Relaxed structures: ScFe2

In ScFe2, one Sc atom in 8 was replaced by Mg or Ta. All runs used one cell of 24 atoms, in which the atoms and the lattice relaxed.

Mg substituting for Sc in ScFe2 (Fd-3m), 1 in 8, spin-polarized, relaxed in PBEsol (GPAW):
{"group": "P-43m", "cell": {"a": 6.848}, "sites": [["Fe", "4e", 0.3753, 0.3753, 0.6247], ["Fe", "12i", 0.1252, 0.1252, 0.6251], ["Mg", "1a", 0, 0, 0], ["Sc", "3c", 0, 0.5, 0.5], ["Sc", "4e", 0.2471, 0.2471, 0.2471]]}

Ta substituting for Sc in ScFe2 (Fd-3m), 1 in 8, spin-polarized, relaxed in PBEsol (GPAW):
{"group": "P-43m", "cell": {"a": 6.848}, "sites": [["Fe", "4e", 0.3743, 0.3743, 0.6257], ["Fe", "12i", 0.1227, 0.1227, 0.629], ["Sc", "3c", 0, 0.5, 0.5], ["Sc", "4e", 0.2516, 0.2516, 0.2516], ["Ta", "1a", 0, 0, 0]]}
